Crystal record: Ir2TiAl3 (P4/mmm)

This crystal was built from Ir2CuAl3 (P4/mmm) by replacing Cu by Ti.

We optimised the atoms and lattice with plane-wave r2SCAN in our DFT code, keeping the symmetry. For comparison we relaxed it with the hybrid HSE06 (our DFT code), PBEsol (Quantum ESPRESSO) and the hybrid HSEsol+SOC (our DFT code).

Computing times, on virtual CPUs of a shared AMD EPYC server
Method | k-points | One run
r2SCAN (our DFT code) | 14×14×5 | 39 s on 1 CPU
r2SCAN (VASP) | 14×14×5 | not given
PBEsol (Quantum ESPRESSO) | 14×14×5 | not given
mBEEF (VASP) | 14×14×5 | not given
r2SCAN+SOC (our DFT code) | 14×14×5 | 81 s on 1 CPU
HSE06 (our DFT code) | 11×11×4 | 41 s on 4 CPUs
HSEsol+SOC (our DFT code) | 11×11×4 | 1.7 min on 12 CPUs
PBEsol+DMFT (w2dynamics) | 16×16×6 | not given
One run is the wall time to compute the 6-atom cell from scratch, at fixed geometry with those k-points, plus any analysis of its bands, orbitals and charges, which differs between methods. DMFT's k-points and times are for primitive cells, which can have fewer atoms, and one run covers its bands and all the iterations of its loop.

HSE06 tends to make a metal's bands too wide and its moments too large, so a GGA is often nearer to measurement. HSEsol+SOC tends to make a metal's bands too wide and its moments too large, so a GGA is often nearer to measurement. HSEsol is HSE06's screened hybrid on PBEsol in place of PBE. The density of states is a broadened average over interpolated bands, and can be 20% or more from the value at the Fermi level itself.

The crystal is tetragonal (P4/mmm). Its primitive cell in fractional coordinates:
a, b, c = 2.936, 2.936, 10.002 Å; α, β, γ = 90°, 90°, 90°
Al 0.5 0.5 0.5
Al 0.5 0.5 0.1927
Al 0.5 0.5 0.8073
Ti 0 0 0
Ir 0 0 0.3458
Ir 0 0 0.6542

Formation energy (eV/atom): r2SCAN gives −0.838, HSE06 gives −0.917, PBEsol gives −0.751
Volume per atom (Å³): r2SCAN gives 14.37, HSE06 gives 14.29, PBEsol gives 14.24, HSEsol+SOC gives 14.03
Bulk modulus (GPa): HSE06 gives 181
Density of states at E_F (states/eV per atom): r2SCAN gives 0.39, HSE06 gives 0.33, PBEsol gives 0.40, HSEsol+SOC gives 0.32
Shear modulus (GPa): HSE06 gives 109
Debye temperature from elasticity (K): HSE06 gives 452
Highest phonon at Γ (cm⁻¹): HSE06 gives 433

It has no band gap in r2SCAN, and the states at the Fermi level are mainly Ti d and Ir d. It has none in HSE06 or HSEsol+SOC either. Dynamical mean-field theory (PBEsol+DMFT in w2dynamics; U = 3.7 eV and J = 0.57 eV on Ti d) describes the paramagnet at 600 K. Such results depend on U and J. The paramagnet is a Fermi liquid. It has a mass enhancement of 1.2 and no large unscreened d moment.

At 0 K, HSE06 finds no imaginary vibration at the zone centre.